Relaxed structures: Fe2PtNi5

Biaxial strain was applied to Fe2PtNi5 in the (100) plane. Positive strain is tensile. The atoms and the rest of the lattice relaxed, so that the only stress is the imposed one.

Fe2PtNi5 (Pmmm), -1.2% biaxial strain in the (100) plane, spin-polarized, relaxed in PBEsol (VASP):
{"group": "Pmmm", "cell": {"a": 3.525, "b": 3.615, "c": 7.006}, "sites": [["Fe", "2q", 0, 0, 0.2625], ["Ni", "1d", 0.5, 0, 0.5], ["Ni", "1e", 0, 0.5, 0], ["Ni", "1g", 0, 0.5, 0.5], ["Ni", "2t", 0.5, 0.5, 0.2587], ["Pt", "1b", 0.5, 0, 0]]}

Fe2PtNi5 (Pmmm), -2.4% biaxial strain in the (100) plane, spin-polarized, relaxed in PBEsol (VASP):
{"group": "Pmmm", "cell": {"a": 3.482, "b": 3.662, "c": 6.921}, "sites": [["Fe", "2q", 0, 0, 0.2635], ["Ni", "1d", 0.5, 0, 0.5], ["Ni", "1e", 0, 0.5, 0], ["Ni", "1g", 0, 0.5, 0.5], ["Ni", "2t", 0.5, 0.5, 0.2583], ["Pt", "1b", 0.5, 0, 0]]}

Fe2PtNi5 (Pmmm), -3.6% biaxial strain in the (100) plane, spin-polarized, relaxed in PBEsol (VASP):
{"group": "Pmmm", "cell": {"a": 3.44, "b": 3.708, "c": 6.836}, "sites": [["Fe", "2q", 0, 0, 0.2645], ["Ni", "1d", 0.5, 0, 0.5], ["Ni", "1e", 0, 0.5, 0], ["Ni", "1g", 0, 0.5, 0.5], ["Ni", "2t", 0.5, 0.5, 0.2578], ["Pt", "1b", 0.5, 0, 0]]}

Fe2PtNi5 (Pmmm), -3.6% biaxial strain in the (100) plane, other dimensions held, spin-polarized, relaxed in PBEsol (VASP):
{"group": "Pmmm", "cell": {"a": 3.44, "b": 3.567, "c": 6.836}, "sites": [["Fe", "2q", 0, 0, 0.2636], ["Ni", "1d", 0.5, 0, 0.5], ["Ni", "1e", 0, 0.5, 0], ["Ni", "1g", 0, 0.5, 0.5], ["Ni", "2t", 0.5, 0.5, 0.2592], ["Pt", "1b", 0.5, 0, 0]]}
